Relaxed structures: SrCdSbF

Films of SrCdSbF with (100) faces were cut to different thicknesses. Each has the bulk's composition, and bare surfaces. Indices refer to the conventional cell of the ordered crystal (P4/nmm). The in-plane lattice was held at the bulk's, and all atoms relaxed.

The (100) surface of SrCdSbF (P4/nmm), 4.4 Å film, relaxed in PBEsol (GPAW):
8
Lattice="4.4215 0 0 0 9.3648 0 0 0 15.2157" pbc="T T F"
Sb 0 1.365 5.895
Cd 2.211 9.222 6.638
F 2.211 5.293 6.841
Sr 0 6.225 7.421
Sr 2.211 3.14 7.795
F 0 4.071 8.374
Cd 0 0.142 8.578
Sb 2.211 8 9.321

The (100) surface of SrCdSbF (P4/nmm), 6.6 Å film, relaxed in PBEsol (GPAW):
12
Lattice="4.4215 0 0 0 9.3648 0 0 0 17.4314" pbc="T T F"
Sb 0 1.755 6.161
Cd 2.211 0.231 6.639
F 2.211 4.83 6.76
Sr 0 5.724 6.778
Cd 0 0.3 8.716
Sr 2.211 3.202 8.716
F 0 4.418 8.716
Sb 2.211 7.555 8.716
F 2.211 4.83 10.672
Sr 0 5.724 10.654
Cd 2.211 0.231 10.793
Sb 0 1.755 11.271

The (100) surface of SrCdSbF (P4/nmm), 8.9 Å film, relaxed in PBEsol (GPAW):
16
Lattice="4.4215 0 0 0 9.3648 0 0 0 19.6471" pbc="T T F"
Sb 0 1.955 6.331
Cd 2.211 0.377 6.573
F 2.211 4.769 6.83
Sr 0 5.59 6.82
Sb 2.211 7.614 8.5
Cd 0 0.188 8.674
Sr 2.211 3.264 8.811
F 0 4.551 8.908
F 2.211 4.814 10.739
Sr 0 6.101 10.836
Cd 2.211 9.177 10.973
Sb 0 1.751 11.147
Sr 2.211 3.774 12.827
F 0 4.596 12.817
Cd 0 8.987 13.074
Sb 2.211 7.41 13.316
